Relaxed structures: Mg4GaSn3

One point defect at a time was put into Mg4GaSn3: Sn vacancy (site 1 of 2); Sn interstitial. The perfect cell has 32 atoms. Its lattice was held, and the atoms relaxed.

A neutral Sn vacancy (site 1 of 2) in Mg4GaSn3 (P4/mmm), 32-atom cell, relaxed in r2SCAN:
{"group": "I4/mmm", "cell": {"a": 6.487, "c": 33.914}, "sites": [["Ga", "4d", 0, 0.5, 0.25], ["Ga", "4e", 0, 0, 0.2494], ["Mg", "16m", 0.2461, 0.2461, 0.0604], ["Mg", "16m", 0.2495, 0.2495, 0.3043], ["Sn", "2b", 0, 0, 0.5], ["Sn", "4c", 0, 0.5, 0], ["Sn", "4e", 0, 0, 0.1242], ["Sn", "4e", 0, 0, 0.3728], ["Sn", "8g", 0, 0.5, 0.129]]}

A neutral Sn vacancy (site 1 of 2) in Mg4GaSn3 (P4/mmm), 32-atom cell, relaxed in PBEsol:
{"group": "I4/mmm", "cell": {"a": 6.492, "c": 33.621}, "sites": [["Ga", "4d", 0, 0.5, 0.25], ["Ga", "4e", 0, 0, 0.2495], ["Mg", "16m", 0.2449, 0.2449, 0.0608], ["Mg", "16m", 0.2495, 0.2495, 0.3047], ["Sn", "2b", 0, 0, 0.5], ["Sn", "4c", 0, 0.5, 0], ["Sn", "4e", 0, 0, 0.1255], ["Sn", "4e", 0, 0, 0.373], ["Sn", "8g", 0, 0.5, 0.129]]}

A neutral Sn interstitial in Mg4GaSn3 (P4/mmm), 32-atom cell, relaxed in r2SCAN:
{"group": "Fmmm", "cell": {"a": 9.173, "b": 9.173, "c": 33.914}, "sites": [["Ga", "8e", 0.25, 0.25, 0], ["Ga", "8h", 0, 0.1331, 0], ["Mg", "16m", 0, 0.2132, 0.4334], ["Mg", "16m", 0, 0.2469, 0.1877], ["Mg", "16n", 0.2118, 0, 0.0548], ["Mg", "16n", 0.2471, 0, 0.1878], ["Sn", "4b", 0, 0, 0.5], ["Sn", "8f", 0.25, 0.25, 0.25], ["Sn", "8i", 0, 0, 0.1244], ["Sn", "8i", 0, 0, 0.2503], ["Sn", "8i", 0, 0, 0.3699], ["Sn", "16j", 0.25, 0.25, 0.1243]]}

A neutral Sn interstitial in Mg4GaSn3 (P4/mmm), 32-atom cell, relaxed in PBEsol:
{"group": "Fmmm", "cell": {"a": 9.181, "b": 9.181, "c": 33.621}, "sites": [["Ga", "8e", 0.25, 0.25, 0], ["Ga", "8h", 0, 0.1326, 0], ["Mg", "16m", 0, 0.2163, 0.433], ["Mg", "16m", 0, 0.2463, 0.1877], ["Mg", "16n", 0.2162, 0, 0.0551], ["Mg", "16n", 0.2467, 0, 0.1877], ["Sn", "4b", 0, 0, 0.5], ["Sn", "8f", 0.25, 0.25, 0.25], ["Sn", "8i", 0, 0, 0.1243], ["Sn", "8i", 0, 0, 0.2507], ["Sn", "8i", 0, 0, 0.37], ["Sn", "16j", 0.25, 0.25, 0.1244]]}
